Computed properties of LaCuZnGe2 (I-4m2)

LaCuZnGe2 was modelled from LaPdZnGe2 (I-4m2) by replacing Pd by Cu.

Method
Structure relaxed by r2SCAN in our DFT code. Relaxed separately: PBEsol (our DFT code).

Computing times, on virtual CPUs of a shared AMD EPYC server
Method | k-points | One run
r2SCAN (our DFT code) | 9×9×9 | 47 s on 1 CPU
PBEsol (our DFT code) | 9×9×9 | 26 s on 1 CPU
SCAN+rVV10 (VASP) | 9×9×9 | not given
rSCAN (VASP) | 9×9×9 | not given
HSE06 (our DFT code) | 7×7×7 | 65 s on 4 CPUs
HISS+SOC (our DFT code) | 7×7×7 | 2.4 min on 12 CPUs
One run is the wall time to compute the 5-atom cell from scratch, at fixed geometry with those k-points, plus any analysis of its bands, orbitals and charges, which differs between methods.

The plasma energy is the unscreened one, from the bands' slopes on the Fermi surface, which was sampled on a fine grid of its own, and not on the k-mesh. It is not the plasmon's energy, which is shifted by transitions between bands. Among metals that have been measured, Drude fits to optical data mostly come within 10% of such values for simple and noble metals. They are up to about 40% lower for transition metals and their compounds, and lower still for strongly correlated ones. The mean over directions is a root mean square. The product ρλ of resistivity and mean free path follows from the Fermi surface alone, which was sampled on a fine grid of its own, and not on the k-mesh. It assumes one mean free path λ for all electrons, and gives neither ρ nor λ by itself. The smaller it is, the less resistivity a thin film's or wire's surfaces add. As a guide to real films it is rough: among metals that have been measured, fits to resistivity against thickness match it for some, and are larger for most, at times tenfold. The mean over directions is a harmonic one.

Properties
Method | Formation energy (eV/atom) | Volume per atom (Å³) | Drude plasma energy (mean over directions), in eV | Resistivity times mean free path, ρλ (mean over directions), in 10⁻¹⁶ Ω m²
r2SCAN | −0.557 | 18.81 | 3.75 | 21.4
PBEsol | −0.545 | 18.27 | 4.00 | 17.6

It has no band gap in r2SCAN. It has none in HSE06 or HISS+SOC either.

Stability
At 0 K, PBEsol finds it unstable, with imaginary vibration at the zone centre (down to 50i cm⁻¹).

Structure
data_LaCuZnGe2
_symmetry_space_group_name_H-M 'I-4m2'
_symmetry_Int_Tables_number 119
_cell_length_a 4.263
_cell_length_b 4.263
_cell_length_c 10.352
_cell_angle_alpha 90
_cell_angle_beta 90
_cell_angle_gamma 90
loop_
_atom_site_label
_atom_site_fract_x
_atom_site_fract_y
_atom_site_fract_z
Zn1 0.5 0 0.25
Ge1 0 0 0.3782
Cu1 0 0.5 0.25
La1 0 0 0